Computed properties of Sn2PbSiO8 (Cmm2)

Sn2PbSiO8 was built from Sn2GeSiO8 (Cmm2; itself made from SnO2 by substitution) by replacing Ge by Pb.

We optimised the atoms and lattice with plane-wave r2SCAN in our DFT code, keeping the symmetry. We then ran the hybrid HSE06 (VASP) on the result.

Computing times, on virtual CPUs of a shared AMD EPYC server
Method | k-points | One run
r2SCAN (our DFT code) | 6×6×4 | 96 s on 1 CPU
MS2 (VASP) | 6×6×4 | not given
r2SCAN-L (VASP) | 6×6×4 | not given
HSE06 (VASP) | 3×3×2 | not given
HISS (our DFT code) | 3×3×2 | 42 s on 1 CPU
One run is the wall time to compute the 12-atom cell from scratch, at fixed geometry with those k-points, plus any analysis of its bands, orbitals and charges, which differs between methods.

Spin-orbit coupling is left out of the properties listed below, though the crystal holds Pb. For the thermal conductivity, force constants were fitted to randomly displaced supercells, with k-meshes of their own, for the phonons' Boltzmann equation with three-phonon, four-phonon and isotope scattering. The crystal is perfect, ordered and at its 0 K volume, and conduction and scattering by electrons are left out. With r2SCAN or PBEsol, half of about 90 measured crystals came within a fifth and nine in ten within a factor of 2, not counting the softest and most anharmonic, for which no value is given. A random alloy can conduct several times less than an ordered one, and tens of times less if its masses differ widely. A learned potential lacks long-range dipole forces, and is typically 10 to 25% from DFT.

Property | r2SCAN | HSE06
Band gap (eV) | 1.04 | 2.13
Formation energy (eV/atom) | −1.794 | n/a
Volume per atom (Å³) | 11.35 | n/a
Mean lattice thermal conductivity at 300 K (W/(m K)) | 16.1 | n/a

In r2SCAN the gap is direct; the valence edge is mainly O p; the conduction edge is mainly Sn s, O s and Pb s. The hybrid HISS in our DFT code disagrees on the band gap, giving 3.20 eV. Local-orbital WC in the program SIESTA disagrees on the band gap, giving 0.21 eV.

At 0 K, r2SCAN finds no imaginary vibration at the zone centre.

The crystal is orthorhombic (Cmm2). Its primitive cell in extended XYZ format, in Å:
12
Lattice="3.2911 -3.3111 0 3.2911 3.3111 0 0 0 6.2466" pbc="T T T"
O 1.472 0 1.497
O 5.11 0 1.497
O 3.291 -1.221 0.172
O 3.291 1.221 0.172
O 1.29 0 4.751
O 5.292 0 4.751
O 3.291 -1.164 2.949
O 3.291 1.164 2.949
Si 3.291 0 1.534
Pb 0 0 3.056
Sn 0 0 0.074
Sn 3.291 0 4.707